Relaxed structures: Ta2O5

In Ta2O5, every O atom was replaced by S or Se. Each began in the structure of Ta2O5, and the atoms and the lattice relaxed within its symmetry.

Ta2O5 (C2/m), relaxed in RPBE (SIESTA):
{"group": "C2/m", "cell": {"a": 8.68, "b": 6.757, "c": 5.959, "beta": 131.47}, "sites": [["O", "2d", 0, 0.5, 0.5], ["O", "4e", 0.25, 0.25, 0], ["O", "4i", 0.0917, 0, 0.276], ["Ta", "4i", 0.2203, 0, 0.1211]]}

Ta2S5 (C2/m), unstable to distortion according to a learned potential, relaxed in r2SCAN (VASP):
{"group": "C2/m", "cell": {"a": 9.728, "b": 8.312, "c": 6.57, "beta": 127.77}, "sites": [["S", "2d", 0, 0.5, 0.5], ["S", "4e", 0.25, 0.25, 0], ["S", "4i", 0.0868, 0, 0.3154], ["Ta", "4i", 0.2123, 0, 0.1181]]}

Ta2S5 (C2/m), unstable to distortion according to a learned potential, relaxed in PBE (Quantum ESPRESSO):
{"group": "C2/m", "cell": {"a": 9.931, "b": 8.279, "c": 6.841, "beta": 129.31}, "sites": [["S", "2d", 0, 0.5, 0.5], ["S", "4e", 0.25, 0.25, 0], ["S", "4i", 0.0898, 0, 0.3091], ["Ta", "4i", 0.2106, 0, 0.1157]]}

Ta2S5 (C2/m), unstable to distortion according to a learned potential, relaxed in RPBE (SIESTA):
{"group": "C2/m", "cell": {"a": 10.093, "b": 8.266, "c": 7.034, "beta": 130.15}, "sites": [["S", "2d", 0, 0.5, 0.5], ["S", "4e", 0.25, 0.25, 0], ["S", "4i", 0.0927, 0, 0.304], ["Ta", "4i", 0.2113, 0, 0.1157]]}

Ta2Se5 (C2/m), unstable to distortion according to a learned potential, relaxed in r2SCAN (VASP):
{"group": "C2/m", "cell": {"a": 10.134, "b": 8.721, "c": 6.88, "beta": 127.6}, "sites": [["Se", "2d", 0, 0.5, 0.5], ["Se", "4e", 0.25, 0.25, 0], ["Se", "4i", 0.087, 0, 0.3216], ["Ta", "4i", 0.2109, 0, 0.1173]]}

Ta2Se5 (C2/m), unstable to distortion according to a learned potential, relaxed in PBE (Quantum ESPRESSO):
{"group": "C2/m", "cell": {"a": 10.299, "b": 8.715, "c": 7.111, "beta": 128.78}, "sites": [["Se", "2d", 0, 0.5, 0.5], ["Se", "4e", 0.25, 0.25, 0], ["Se", "4i", 0.0892, 0, 0.3174], ["Ta", "4i", 0.2089, 0, 0.1151]]}

Ta2Se5 (C2/m), unstable to distortion according to a learned potential, relaxed in RPBE (SIESTA) (doubtful: it relaxed to a cell whose proportions differ from the given one's by over 8%):
{"group": "C2/m", "cell": {"a": 10.658, "b": 8.698, "c": 7.463, "beta": 130.34}, "sites": [["Se", "2d", 0, 0.5, 0.5], ["Se", "4e", 0.25, 0.25, 0], ["Se", "4i", 0.0945, 0, 0.31], ["Ta", "4i", 0.2095, 0, 0.1149]]}
